CuCoAl2 (Fm-3m)

This crystal was derived from IrCoAl2 (Fm-3m) by replacing Ir by Cu.

Method
Structure relaxed by PBEsol in the program GPAW. Relaxed separately: the machine-learned potential PET-OMat-S and PBE (Quantum ESPRESSO).

Computing times, on virtual CPUs of a shared server
Method | k-points | One run
PBEsol (GPAW) | 10×10×10 | 48 s on 2 CPUs
PBE (Quantum ESPRESSO) | 10×10×10 | not given
SCAN (VASP) | 10×10×10 | not given
PET-OMat-S | n/a | under 1 s on 1 CPU
One run is the wall time to compute the 4-atom cell from scratch, at fixed geometry with those k-points, plus any analysis of its bands, orbitals and charges, which differs between methods.

The density of states is a broadened average over interpolated bands, and can be 20% or more from the value at the Fermi level itself. The properties listed below are for a state with no moment on Co. The Fermi velocity is from interpolated bands, which at times puts it 10 to 20% too low.

Properties
Property | PBEsol | PET-OMat-S | PBE
Formation energy (eV/atom) | −0.378 | −0.369 | n/a
Volume per atom (Å³) | 12.10 | 12.40 | 12.41
Bulk modulus (GPa) | n/a | 145 | n/a
Density of states at E_F (states/eV per atom) | 0.51 | n/a | 0.53
Highest phonon at Γ (cm⁻¹) | n/a | 313 | n/a
Mean Fermi velocity (10⁵ m/s) | 5.6 | n/a | 5.4

It has no band gap in PBEsol, and the states at the Fermi level are mainly Co d.

Stability
At 0 K, PBEsol in the program VASP finds no imaginary vibration at the zone centre.

Structure
The crystal is cubic (Fm-3m). Its primitive cell in fractional coordinates:
a, b, c = 4.091, 4.091, 4.091 Å; α, β, γ = 60°, 60°, 60°
Al 0.25 0.25 0.25
Al 0.75 0.75 0.75
Co 0 0 0
Cu 0.5 0.5 0.5